Hexagonal HfBi from first principles

This crystal was built from HfAs (P63/mmc) by replacing As by Bi.

How was it computed?
r2SCAN: meta-GGA DFT (VASP), gave the structure
PBEsol: plane-wave DFT (GPAW), relaxed for itself
PET-OMAD-S: machine-learned potential, relaxed for itself

Computing times, on virtual CPUs of a shared Intel Xeon server
Method | k-points | One run
r2SCAN (VASP) | 10×10×3 | not given
r2SCAN (GPAW) | 10×10×3 | 9.8 min on 8 CPUs
PBEsol (GPAW) | 10×10×3 | 3.2 min on 2 CPUs
OFR2 (VASP) | 10×10×3 | not given
LAK (VASP) | 10×10×3 | not given
PET-OMAD-S | n/a | under 1 s on 1 CPU
One run is the wall time to compute the 8-atom cell from scratch, at fixed geometry with those k-points, plus any analysis of its bands, orbitals and charges, which differs between methods.

A machine-learned potential finds that this structure, once disturbed, distorts and gains at least 99 meV per atom. The density of states is a broadened average over interpolated bands, and can be 20% or more from the value at the Fermi level itself.

Where are the atoms?
The crystal is hexagonal (P63/mmc). Its primitive cell in POSCAR format:
HfBi
1.0
2.116 -3.665 0
2.116 3.665 0
0 0 13.4344
Bi Hf
4 4
Direct
0 0 0
0 0 0.5
0.3333 0.6667 0.25
0.6667 0.3333 0.75
0.3333 0.6667 0.6215
0.6667 0.3333 0.3785
0.6667 0.3333 0.1215
0.3333 0.6667 0.8785

What does the calculation predict?
Formation energy (eV/atom): r2SCAN gives −0.100, PBEsol gives −0.099, PET-OMAD-S gives −0.067
Volume per atom (Å³): r2SCAN gives 26.05, PBEsol gives 25.48, PET-OMAD-S gives 25.67
Bulk modulus (GPa): PET-OMAD-S gives 88
Density of states at E_F (states/eV per atom): r2SCAN gives 0.52, PBEsol gives 0.45

It has no band gap in r2SCAN, and the states at the Fermi level are mainly Hf d. LAK in the program VASP disagrees on the formation energy, giving 0.143 eV/atom. rVV10 in the program VASP disagrees on the formation energy, giving 0.087 eV/atom.

What is known of its stability?
At 0 K, PET-OMAD-S finds it unstable, with imaginary vibration in a supercell of 32 atoms (down to 58i cm⁻¹).